Relaxed structures: HfSe2

One point defect at a time was put into strained HfSe2: Se vacancy; H interstitial. The perfect cell has 27 atoms. Its lattice was held, and the atoms relaxed.

HfSe2 (P-3m1), under +0.8% of biaxial strain in the (0001) plane, relaxed in PBE+D3(BJ) (GPAW):
{"group": "P-3m1", "cell": {"a": 3.745, "c": 6.056}, "sites": [["Hf", "1a", 0, 0, 0], ["Se", "2d", "1/3", "2/3", 0.2597]]}

A neutral Se vacancy in HfSe2 (P-3m1), under +0.8% of biaxial strain in the (0001) plane, 27-atom cell, spin-polarized, relaxed in PBE+D3(BJ) (GPAW):
{"group": "R3m", "cell": {"a": 11.235, "c": 18.167}, "sites": [["Hf", "9b", 0.0835, 0.5417, 0.213], ["Hf", "9b", 0.1101, 0.2202, 0.2224], ["Hf", "9b", 0.1108, 0.5554, 0.5611], ["Se", "3a", 0, 0, 0.3101], ["Se", "3a", 0, 0, 0.9801], ["Se", "9b", 0.2082, 0.1041, 0.7981], ["Se", "9b", 0.2157, 0.1078, 0.4727], ["Se", "9b", 0.2212, 0.4423, 0.8034], ["Se", "18c", 0.0021, 0.3283, 0.6426]]}

A neutral H interstitial in HfSe2 (P-3m1), under +0.8% of biaxial strain in the (0001) plane, 27-atom cell, relaxed in PBE+D3(BJ) (GPAW):
28
Lattice="5.6174 3.2432 6.0555 0 6.4865 -6.0555 -5.6174 3.2432 6.0555" pbc="T T T"
H 1.822 7.538 -3.188
Se 0.014 2.16 -1.6
Se -1.858 5.414 -1.613
Se 1.873 5.466 -1.64
Se 0.053 8.619 -1.64
Se 3.695 8.62 -1.645
Se -3.74 8.662 -1.6
Hf 1.872 3.371 -0.106
Hf -1.762 9.665 -0.106
Hf -0.005 6.484 0.015
Se 0.007 4.314 1.543
Se -1.878 7.578 1.543
Se 1.876 7.57 1.567
Se 1.873 5.393 4.442
Se -0.01 8.655 4.442
Se -1.885 5.398 4.463
Hf 0.01 6.492 6.005
Hf 3.736 6.493 6.002
Hf 1.874 9.719 6.002
Hf 1.876 3.252 6.066
Hf -1.863 9.729 6.066
Se -3.746 4.324 7.422
Se -0.009 4.324 7.596
Se 3.763 4.324 7.593
Se -1.877 7.56 7.596
Se 1.874 7.569 7.593
Se 0.009 10.826 7.593
Hf -0.104 6.426 11.994
